Relaxed structures: Cs3GeF7

One point defect at a time was put into Cs3GeF7: Cs vacancy (6-fold site); Cs vacancy (10-fold site); Cs interstitial. The perfect cell has 44 atoms. Its lattice was held, and the atoms relaxed.

Cs3GeF7 (P4/mbm), relaxed in r2SCAN:
{"group": "P4/mbm", "cell": {"a": 8.351, "c": 6.258}, "sites": [["Cs", "2a", 0, 0, 0], ["Cs", "4h", 0.1925, 0.6925, 0.5], ["F", "2b", 0, 0, 0.5], ["F", "4g", 0.1526, 0.6526, 0], ["F", "8k", 0.1075, 0.3925, 0.2055], ["Ge", "2d", 0, 0.5, 0]]}

Cs3GeF7 (P4/mbm), relaxed in PBEsol:
{"group": "P4/mbm", "cell": {"a": 8.354, "c": 6.198}, "sites": [["Cs", "2a", 0, 0, 0], ["Cs", "4h", 0.193, 0.693, 0.5], ["F", "2b", 0, 0, 0.5], ["F", "4g", 0.1536, 0.6536, 0], ["F", "8k", 0.108, 0.392, 0.2091], ["Ge", "2d", 0, 0.5, 0]]}

A neutral Cs vacancy (6-fold site) in Cs3GeF7 (P4/mbm), 44-atom cell, spin-polarized, relaxed in r2SCAN:
{"group": "I4/m", "cell": {"a": 11.81, "c": 12.516}, "sites": [["Cs", "2b", 0, 0, 0.5], ["Cs", "4c", 0, 0.5, 0], ["Cs", "16i", 0.059, 0.2479, 0.2427], ["F", "4d", 0, 0.5, 0.25], ["F", "4e", 0, 0, 0.2873], ["F", "8h", 0.0896, 0.2478, 0.5], ["F", "8h", 0.1061, 0.2561, 0], ["F", "16i", 0.1395, 0.7589, 0.3964], ["F", "16i", 0.1459, 0.7407, 0.1034], ["Ge", "8h", 0.242, 0.2469, 0.5]]}

A neutral Cs vacancy (6-fold site) in Cs3GeF7 (P4/mbm), 44-atom cell, spin-polarized, relaxed in PBEsol:
{"group": "I4/m", "cell": {"a": 11.814, "c": 12.397}, "sites": [["Cs", "2b", 0, 0, 0.5], ["Cs", "4c", 0, 0.5, 0], ["Cs", "16i", 0.0585, 0.2477, 0.243], ["F", "4d", 0, 0.5, 0.25], ["F", "4e", 0, 0, 0.2898], ["F", "8h", 0.0891, 0.2501, 0.5], ["F", "8h", 0.1049, 0.2597, 0], ["F", "16i", 0.1389, 0.7606, 0.3945], ["F", "16i", 0.1458, 0.7432, 0.1052], ["Ge", "8h", 0.2424, 0.2466, 0.5]]}

A neutral Cs vacancy (10-fold site) in Cs3GeF7 (P4/mbm), 44-atom cell, spin-polarized, relaxed in r2SCAN:
{"group": "Imm2", "cell": {"a": 11.81, "b": 12.516, "c": 11.81}, "sites": [["Cs", "2a", 0, 0, 0.3094], ["Cs", "2a", 0, 0, 0.6914], ["Cs", "2b", 0, 0.5, 0.687], ["Cs", "4c", 0.1854, 0.5, 0.002], ["Cs", "4c", 0.1976, 0, 0.9975], ["Cs", "8e", 0.2412, 0.2532, 0.2501], ["F", "4c", 0.2216, 0, 0.7399], ["F", "4c", 0.2496, 0, 0.2503], ["F", "4d", 0, 0.1441, 0.1059], ["F", "4d", 0, 0.1444, 0.8917], ["F", "4d", 0, 0.2444, 0.3507], ["F", "4d", 0, 0.2461, 0.6557], ["F", "4d", 0, 0.3491, 0.106], ["F", "4d", 0, 0.3508, 0.8906], ["F", "8e", 0.1076, 0.1432, 0.503], ["F", "8e", 0.1088, 0.3481, 0.5047], ["F", "8e", 0.1529, 0.2476, 0.9977], ["Ge", "4d", 0, 0.2474, 0.5028], ["Ge", "4d", 0, 0.2477, 0.9984]]}

A neutral Cs vacancy (10-fold site) in Cs3GeF7 (P4/mbm), 44-atom cell, spin-polarized, relaxed in PBEsol:
{"group": "Imm2", "cell": {"a": 11.814, "b": 12.397, "c": 11.814}, "sites": [["Cs", "2a", 0, 0, 0.3094], ["Cs", "2a", 0, 0, 0.6918], ["Cs", "2b", 0, 0.5, 0.6873], ["Cs", "4c", 0.1864, 0.5, 0.0018], ["Cs", "4c", 0.1974, 0, 0.9977], ["Cs", "8e", 0.2395, 0.2539, 0.2503], ["F", "4c", 0.217, 0, 0.7386], ["F", "4c", 0.2489, 0, 0.2501], ["F", "4d", 0, 0.1428, 0.1068], ["F", "4d", 0, 0.1429, 0.8917], ["F", "4d", 0, 0.2454, 0.3495], ["F", "4d", 0, 0.2461, 0.6564], ["F", "4d", 0, 0.3512, 0.1068], ["F", "4d", 0, 0.3531, 0.8906], ["F", "8e", 0.108, 0.1417, 0.5022], ["F", "8e", 0.1094, 0.3502, 0.5049], ["F", "8e", 0.1539, 0.2479, 0.998], ["Ge", "4d", 0, 0.2478, 0.5026], ["Ge", "4d", 0, 0.2481, 0.9987]]}

A neutral Cs interstitial in Cs3GeF7 (P4/mbm), 44-atom cell, spin-polarized, relaxed in r2SCAN:
45
Lattice="8.3512 0 6.2578 0 8.3512 6.2578 -8.3512 0 6.2578" pbc="T T T"
F 0.134 0.202 2.906
F -3.111 0.679 5.023
F 4.793 1.443 4.973
F 0.879 3.418 5.14
F -1.145 4.966 5.091
Cs -8.088 0.085 6.23
Ge 4.139 0.25 6.158
F -5.327 1.109 6.176
F -1.31 2.67 6.214
Cs -4.173 4.067 6.189
F 2.621 1.221 6.263
Ge -0.247 4.102 6.382
F 0.862 5.514 6.571
Cs 3.303 3.948 7.096
F 4.829 1.254 7.503
F -3.274 0.737 7.607
F 0.682 3.232 7.691
F -1.333 4.759 7.655
Cs -2.315 7.258 8.923
F -4.36 4.074 8.956
Cs -5.776 1.612 9.294
Cs -1.365 2.022 9.294
Cs 6.848 2.62 9.345
Cs -6.725 5.637 9.362
Cs 5.816 6.6 9.415
Cs 2.604 1.303 9.516
F 4.238 4.046 9.581
Cs 1.643 5.914 9.587
F -0.694 6.06 10.815
Cs -2.839 4.589 11.036
F 1.139 3.169 11.116
F 3.44 7.625 11.08
F -4.878 7.215 11.215
F 5.66 7.648 12.295
F -1.156 2.664 12.484
Ge 0.162 4.11 12.482
Ge -4.079 8.173 12.537
Cs -0.019 8.17 12.469
F 1.515 5.41 12.613
F -2.83 6.901 12.7
F 3.469 7.465 13.639
F 1.032 3.159 13.749
F -5.088 7.304 13.761
F -0.805 4.982 13.903
F 0.132 8.085 15.683

A neutral Cs interstitial in Cs3GeF7 (P4/mbm), 44-atom cell, spin-polarized, relaxed in PBEsol:
45
Lattice="8.3538 0 6.1983 0 8.3538 6.1983 -8.3538 0 6.1983" pbc="T T T"
F 0.13 0.186 2.949
F -3.142 0.686 4.91
F 4.7 1.583 4.992
F -1.186 4.951 5.023
F 0.912 3.49 5.097
Ge 4.164 0.286 6.145
F -5.355 1.077 6.117
F -1.278 2.609 6.095
Cs -4.189 3.96 6.129
Cs -8.089 0.146 6.194
F 2.57 1.149 6.308
Ge -0.284 4.095 6.33
F 0.762 5.556 6.598
Cs 3.228 3.902 7.065
F -3.262 0.738 7.522
F 4.82 1.285 7.53
F -1.457 4.679 7.581
F 0.64 3.229 7.659
F -4.448 4.055 8.878
Cs -2.227 7.213 8.853
Cs -5.803 1.613 9.214
Cs -1.386 2.016 9.236
Cs 6.852 2.661 9.201
Cs -6.732 5.66 9.232
Cs 5.844 6.606 9.317
Cs 2.558 1.26 9.432
F 4.286 4.14 9.472
Cs 1.727 5.956 9.519
F -0.63 5.793 10.748
F 1.172 3.241 10.894
Cs -2.937 4.565 10.94
F 3.512 7.672 10.964
F -4.886 7.19 11.076
F -1.17 2.697 12.244
F 5.755 7.797 12.166
Ge 0.19 4.164 12.31
Cs -0.042 8.103 12.328
Ge -4.071 8.159 12.393
F 1.59 5.464 12.477
F -2.779 6.913 12.518
F 3.597 7.417 13.547
F 1.048 3.146 13.601
F -5.047 7.259 13.632
F -0.795 5.043 13.779
F 0.131 8.115 15.531
